ScNiF5 (Cmcm)

The starting structure is that of MnAlF5 (Cmcm), with Mn replaced by Ni, and Al replaced by Sc.

VASP relaxed the atoms and the lattice in PBE+U, with PBE PAW potentials (F, Sc_sv, Ni_pv), a 520 eV cutoff, Gaussian smearing of 0.05 eV, U = 6.2 eV on Ni d and 5×3×2 k-points along the computed cell's own vectors. r2SCAN was run once at that geometry, with no U, from the same starting spins. The spins are collinear and spin–orbit coupling is left out, so no moment has an orbital part. An atom's moment is the part within a sphere round it, so the atoms' moments needn't add up to the cell's. In a test, such moments on V to Ni lay typically 0.2 to 0.4 μB from measured ordered moments. In a test, a search of spin orders like the one below ended with antiparallel spins for three in four known antiferromagnets, and with parallel ones for seven in eight ferromagnets.

Computing times, on virtual CPUs of a shared Intel Xeon server
Method | k-points | Work | Runs | Total CPU time
PBE+U (VASP) | 5×3×2 | 1 cell of 28 atoms, relaxed | 8 | 8.4 h
r2SCAN (VASP) | 5×3×2 | 1 cell of 28 atoms, fixed geometry | 1 | 2.2 h
A total includes any relaxation, mostly from another method's geometry, and further runs for band edges, spin states, other properties or references, whose cells and meshes can differ.

A machine-learned potential finds that the relaxed structure, once disturbed, distorts and gains about 43 meV per atom or more. The PBE+U formation energy is against the pure elements, each relaxed by the same method but with no U on Ni. It includes the fitted corrections of Wang et al. (2021) that the Materials Project uses: −0.462 eV for each F and −2.541 eV for each Ni. In a test on known compounds, such values lay typically 0.05 eV per atom from measured enthalpies, and over 0.18 in one case of ten. It doesn't show whether the crystal is stable against other compounds.

Net spin moment of the 28-atom cell: PBE+U gives 0.00 μB, r2SCAN gives 0.00 μB
Formation energy: PBE+U gives −3.346 eV/atom
Volume: PBE+U gives 14.15 Å³ per atom

In PBE+U the state given has antiparallel spins that cancel, and a gap at the computed k-points. Its spins started with sizes of 3 μB on Ni. The cell was doubled to hold this order. The crystal was first relaxed from a start with parallel spins, and two other patterns of signs were then tried at that geometry. The lower lay 3 meV per atom of Ni below the first state, so it was relaxed in its turn and is the one given. The first had parallel spins, with a net moment of 8.00 μB for this cell. So small a difference leaves the true order open. The relaxation kept the symmetry of the atoms and their starting spins. Any distortions of under 0.02 Å were then averaged out.

The crystal is orthorhombic (Cmcm). Its 28-atom cell in POSCAR format:
ScNiF5
1.0
1.9097 -5.1463 0
7.6387 0 0
0 0 10.0758
F Sc Ni
20 4 4
Direct
0.3355 0.1661 0.75
0.6645 0.3339 0.25
0.8555 0.0361 0.0982
0.1445 0.4639 0.9018
0.3019 0.1745 0.388
0.6981 0.3255 0.612
0.6981 0.3255 0.888
0.3019 0.1745 0.112
0.8555 0.0361 0.4018
0.1445 0.4639 0.5982
0.3355 0.6661 0.75
0.6645 0.8339 0.25
0.8555 0.5361 0.0982
0.1445 0.9639 0.9018
0.3019 0.6745 0.388
0.6981 0.8255 0.612
0.6981 0.8255 0.888
0.3019 0.6745 0.112
0.8555 0.5361 0.4018
0.1445 0.9639 0.5982
0.4178 0.3956 0.75
0.5822 0.1044 0.25
0.4178 0.8956 0.75
0.5822 0.6044 0.25
0 0.25 0
0 0.25 0.5
0 0.75 0
0 0.75 0.5

Spin moments in μB, in the same order of atoms:
PBE+U: 0.00 0.00 0.00 0.00 −0.01 −0.01 0.01 0.01 0.00 0.00 0.00 0.00 0.00 0.00 0.01 0.01 −0.01 −0.01 0.00 0.00 0.00 0.00 0.00 0.00 1.86 −1.86 −1.86 1.86
r2SCAN: 0.00 0.00 0.00 0.00 −0.02 −0.02 0.02 0.02 0.00 0.00 0.00 0.00 0.00 0.00 0.02 0.02 −0.02 −0.02 0.00 0.00 0.00 0.00 0.00 0.00 1.79 −1.79 −1.79 1.79